RbAuH2S2 (Pm)

RbAuH2S2 was derived from NaAgH2S2 (Pm; itself made from NaOH by substitution) by replacing Ag by Au, then replacing Na by Rb.

The geometry is from r2SCAN (VASP, 520 eV cutoff) under symmetry constraints. Single-point runs followed with G0W0@PBE (ABINIT). Values from PBEsol (Quantum ESPRESSO) follow a separate relaxation.

Computing times, on virtual CPUs of a shared Intel Xeon server
Method | k-points | One run
r2SCAN (VASP) | 7×6×4 | not given
r2SCAN (GPAW) | 7×6×4 | not given
PBEsol (Quantum ESPRESSO) | 7×6×4 | 1.7 min on 2 CPUs
TPSS (Quantum ESPRESSO) | 7×6×4 | 4.9 min on 4 CPUs
PBE0 (PySCF) | 4×3×2 | not given
G0W0@PBE (ABINIT) | 3×3×2 | not given
One run is the wall time to compute the 6-atom cell from scratch, at fixed geometry with those k-points, plus any analysis of its bands, orbitals and charges, which differs between methods.

The cell's proportions changed by 38% as it relaxed. A machine-learned potential finds that this structure, once disturbed, distorts and gains at least 103 meV per atom. The G0W0@PBE k-mesh misses a band edge, which was reached by a step of 0.08 eV along the r2SCAN bands. The formation energy's elemental references include the S8 molecule.

Monoclinic, Pm (No. 6), with a = 4.681 Å, b = 4.493 Å, c = 6.437 Å, β = 103.0°
H 1a (0.169, 0, 0.589), 1b (0.000, 1/2, 0.407)
Rb 1a (0.632, 0, 0.161)
S 1b (0.190, 1/2, 0.277), 1a (0.979, 0, 0.718)
Au 1b (0.029, 1/2, 0.849)

At 0 K, the machine-learned potential SevenNet-l3i5+D3(BJ) finds it unstable, with imaginary vibration in a supercell of 48 atoms (down to 31i cm⁻¹).

Property | r2SCAN | G0W0@PBE | PBEsol
Band gap (eV) | 1.49 | 2.25 | 1.12
Formation energy (eV/atom) | −0.427 | n/a | −0.365
Volume per atom (Å³) | 21.99 | n/a | 21.20
Harmonic-mean electron mass (m_e) | 0.256 | n/a | 0.229

In r2SCAN the gap is indirect; the valence edge is mainly Au d and S p; the conduction edge is mainly Au d and Au s. The hybrid PBE0 in the program PySCF disagrees on the band gap, giving 2.84 eV.